Relaxed structures: Pb3SSe2

In Pb3SSe2, one Pb atom in 15 (site 2 of 2) was replaced by Li, Al or Ga. All runs used one cell of 30 atoms, in which the atoms and the lattice relaxed.

Pb3SSe2 (C2/m), relaxed in r2SCAN (our DFT code):
{"group": "C2/m", "cell": {"a": 7.497, "b": 12.968, "c": 4.32, "beta": 125.07}, "sites": [["Pb", "2b", 0, 0.5, 0], ["Pb", "4g", 0, 0.1604, 0], ["S", "2c", 0, 0, 0.5], ["Se", "4h", 0, 0.3315, 0.5]]}

Pb3SSe2 (C2/m), relaxed in r2SCAN+rVV10 (our DFT code):
{"group": "C2/m", "cell": {"a": 7.455, "b": 12.893, "c": 4.295, "beta": 125.09}, "sites": [["Pb", "2b", 0, 0.5, 0], ["Pb", "4g", 0, 0.1604, 0], ["S", "2c", 0, 0, 0.5], ["Se", "4h", 0, 0.3314, 0.5]]}

Pb3SSe2 (C2/m), relaxed in PBE (CP2K):
{"group": "C2/m", "cell": {"a": 7.583, "b": 13.102, "c": 4.364, "beta": 125.1}, "sites": [["Pb", "2b", 0, 0.5, 0], ["Pb", "4g", 0, 0.1607, 0], ["S", "2c", 0, 0, 0.5], ["Se", "4h", 0, 0.3315, 0.5]]}

Li substituting for Pb (site 2 of 2) in Pb3SSe2 (C2/m), 1 in 15, relaxed in r2SCAN (our DFT code):
{"group": "C2/m", "cell": {"a": 14.2, "b": 12.842, "c": 10.494, "beta": 118.99}, "sites": [["Li", "2a", 0, 0, 0], ["Pb", "4g", 0, 0.3365, 0], ["Pb", "4i", 0.1044, 0.5, 0.4075], ["Pb", "4i", 0.1981, 0, 0.8031], ["Pb", "8j", 0.0984, 0.1592, 0.3942], ["Pb", "8j", 0.2013, 0.34, 0.8035], ["S", "2c", 0, 0, 0.5], ["S", "4i", 0.1025, 0.5, 0.9055], ["S", "4i", 0.2053, 0, 0.3047], ["Se", "4h", 0, 0.3298, 0.5], ["Se", "8j", 0.0961, 0.162, 0.9042], ["Se", "8j", 0.2006, 0.331, 0.3003]]}

Li substituting for Pb (site 2 of 2) in Pb3SSe2 (C2/m), 1 in 15, relaxed in PBEsol (our DFT code):
{"group": "C2/m", "cell": {"a": 14.034, "b": 12.689, "c": 10.371, "beta": 118.99}, "sites": [["Li", "2a", 0, 0, 0], ["Pb", "4g", 0, 0.337, 0], ["Pb", "4i", 0.1033, 0.5, 0.4067], ["Pb", "4i", 0.1979, 0, 0.8021], ["Pb", "8j", 0.0989, 0.1587, 0.3941], ["Pb", "8j", 0.2007, 0.3397, 0.8035], ["S", "2c", 0, 0, 0.5], ["S", "4i", 0.101, 0.5, 0.904], ["S", "4i", 0.2041, 0, 0.3027], ["Se", "4h", 0, 0.3292, 0.5], ["Se", "8j", 0.0962, 0.1622, 0.9047], ["Se", "8j", 0.201, 0.331, 0.3005]]}

Li substituting for Pb (site 2 of 2) in Pb3SSe2 (C2/m), 1 in 15, relaxed in PBE (CP2K):
{"group": "C2/m", "cell": {"a": 14.348, "b": 12.975, "c": 10.61, "beta": 118.98}, "sites": [["Li", "2a", 0, 0, 0], ["Pb", "4g", 0, 0.3368, 0], ["Pb", "4i", 0.1044, 0.5, 0.4079], ["Pb", "4i", 0.1983, 0, 0.8027], ["Pb", "8j", 0.0987, 0.1593, 0.3943], ["Pb", "8j", 0.2007, 0.3391, 0.8034], ["S", "2c", 0, 0, 0.5], ["S", "4i", 0.1021, 0.5, 0.9052], ["S", "4i", 0.2046, 0, 0.3046], ["Se", "4h", 0, 0.33, 0.5], ["Se", "8j", 0.0963, 0.1623, 0.9042], ["Se", "8j", 0.2008, 0.3311, 0.3001]]}

Al substituting for Pb (site 2 of 2) in Pb3SSe2 (C2/m), 1 in 15, relaxed in r2SCAN (our DFT code):
{"group": "C2/m", "cell": {"a": 14.178, "b": 12.869, "c": 10.634, "beta": 119.26}, "sites": [["Al", "2a", 0, 0, 0], ["Pb", "4g", 0, 0.334, 0], ["Pb", "4i", 0.0869, 0.5, 0.3807], ["Pb", "4i", 0.1933, 0, 0.7937], ["Pb", "8j", 0.0997, 0.1627, 0.4005], ["Pb", "8j", 0.2102, 0.3429, 0.8074], ["S", "2c", 0, 0, 0.5], ["S", "4i", 0.0963, 0.5, 0.8925], ["S", "4i", 0.1699, 0, 0.2395], ["Se", "4h", 0, 0.3281, 0.5], ["Se", "8j", 0.0844, 0.146, 0.9099], ["Se", "8j", 0.1998, 0.3324, 0.2996]]}

Al substituting for Pb (site 2 of 2) in Pb3SSe2 (C2/m), 1 in 15, relaxed in PBEsol (our DFT code):
{"group": "C2/m", "cell": {"a": 13.996, "b": 12.702, "c": 10.477, "beta": 119.17}, "sites": [["Al", "2a", 0, 0, 0], ["Pb", "4g", 0, 0.3358, 0], ["Pb", "4i", 0.0892, 0.5, 0.3856], ["Pb", "4i", 0.1955, 0, 0.7959], ["Pb", "8j", 0.1003, 0.1601, 0.3985], ["Pb", "8j", 0.2062, 0.3402, 0.8058], ["S", "2c", 0, 0, 0.5], ["S", "4i", 0.0966, 0.5, 0.8935], ["S", "4i", 0.1712, 0, 0.2426], ["Se", "4h", 0, 0.3283, 0.5], ["Se", "8j", 0.0861, 0.1476, 0.9103], ["Se", "8j", 0.2001, 0.332, 0.3001]]}

Al substituting for Pb (site 2 of 2) in Pb3SSe2 (C2/m), 1 in 15, relaxed in PBE (CP2K):
{"group": "C2/m", "cell": {"a": 14.338, "b": 13.005, "c": 10.732, "beta": 119.19}, "sites": [["Al", "2a", 0, 0, 0], ["Pb", "4g", 0, 0.334, 0], ["Pb", "4i", 0.0867, 0.5, 0.3807], ["Pb", "4i", 0.1943, 0, 0.795], ["Pb", "8j", 0.0994, 0.1622, 0.3996], ["Pb", "8j", 0.2094, 0.3423, 0.8063], ["S", "2c", 0, 0, 0.5], ["S", "4i", 0.0975, 0.5, 0.8944], ["S", "4i", 0.1681, 0, 0.2394], ["Se", "4h", 0, 0.3292, 0.5], ["Se", "8j", 0.0849, 0.146, 0.9106], ["Se", "8j", 0.2001, 0.3324, 0.3001]]}

Ga substituting for Pb (site 2 of 2) in Pb3SSe2 (C2/m), 1 in 15, relaxed in r2SCAN (our DFT code):
{"group": "C2/m", "cell": {"a": 14.244, "b": 12.871, "c": 10.505, "beta": 118.97}, "sites": [["Ga", "2a", 0, 0, 0], ["Pb", "4g", 0, 0.3394, 0], ["Pb", "4i", 0.1072, 0.5, 0.4116], ["Pb", "4i", 0.2003, 0, 0.8037], ["Pb", "8j", 0.0997, 0.1586, 0.3963], ["Pb", "8j", 0.1977, 0.3365, 0.8026], ["S", "2c", 0, 0, 0.5], ["S", "4i", 0.1035, 0.5, 0.9034], ["S", "4i", 0.2035, 0, 0.3013], ["Se", "4h", 0, 0.331, 0.5], ["Se", "8j", 0.0973, 0.1646, 0.9039], ["Se", "8j", 0.2003, 0.331, 0.3003]]}

Ga substituting for Pb (site 2 of 2) in Pb3SSe2 (C2/m), 1 in 15, relaxed in PBEsol (our DFT code):
{"group": "C2/m", "cell": {"a": 14.076, "b": 12.717, "c": 10.379, "beta": 118.97}, "sites": [["Ga", "2a", 0, 0, 0], ["Pb", "4g", 0, 0.3399, 0], ["Pb", "4i", 0.1067, 0.5, 0.4113], ["Pb", "4i", 0.2, 0, 0.8033], ["Pb", "8j", 0.0999, 0.1582, 0.396], ["Pb", "8j", 0.1974, 0.3363, 0.8028], ["S", "2c", 0, 0, 0.5], ["S", "4i", 0.1021, 0.5, 0.9014], ["S", "4i", 0.2019, 0, 0.2976], ["Se", "4h", 0, 0.3302, 0.5], ["Se", "8j", 0.0969, 0.1641, 0.9045], ["Se", "8j", 0.2002, 0.3309, 0.3003]]}

Ga substituting for Pb (site 2 of 2) in Pb3SSe2 (C2/m), 1 in 15, relaxed in r2SCAN+rVV10 (our DFT code):
{"group": "C2/m", "cell": {"a": 14.161, "b": 12.795, "c": 10.438, "beta": 119.0}, "sites": [["Ga", "2a", 0, 0, 0], ["Pb", "4g", 0, 0.3394, 0], ["Pb", "4i", 0.1066, 0.5, 0.4108], ["Pb", "4i", 0.1999, 0, 0.8032], ["Pb", "8j", 0.0998, 0.1585, 0.396], ["Pb", "8j", 0.1976, 0.3364, 0.8027], ["S", "2c", 0, 0, 0.5], ["S", "4i", 0.1024, 0.5, 0.9016], ["S", "4i", 0.2025, 0, 0.2985], ["Se", "4h", 0, 0.3304, 0.5], ["Se", "8j", 0.0969, 0.1639, 0.9045], ["Se", "8j", 0.2003, 0.3311, 0.3004]]}

Ga substituting for Pb (site 2 of 2) in Pb3SSe2 (C2/m), 1 in 15, relaxed in PBE (CP2K):
{"group": "C2/m", "cell": {"a": 14.394, "b": 13.013, "c": 10.634, "beta": 119.0}, "sites": [["Ga", "2a", 0, 0, 0], ["Pb", "4g", 0, 0.3393, 0], ["Pb", "4i", 0.1061, 0.5, 0.4102], ["Pb", "4i", 0.2002, 0, 0.8034], ["Pb", "8j", 0.0998, 0.1589, 0.3966], ["Pb", "8j", 0.198, 0.3364, 0.8024], ["S", "2c", 0, 0, 0.5], ["S", "4i", 0.1032, 0.5, 0.9043], ["S", "4i", 0.2036, 0, 0.3045], ["Se", "4h", 0, 0.3315, 0.5], ["Se", "8j", 0.0984, 0.1665, 0.9022], ["Se", "8j", 0.2003, 0.3308, 0.2999]]}
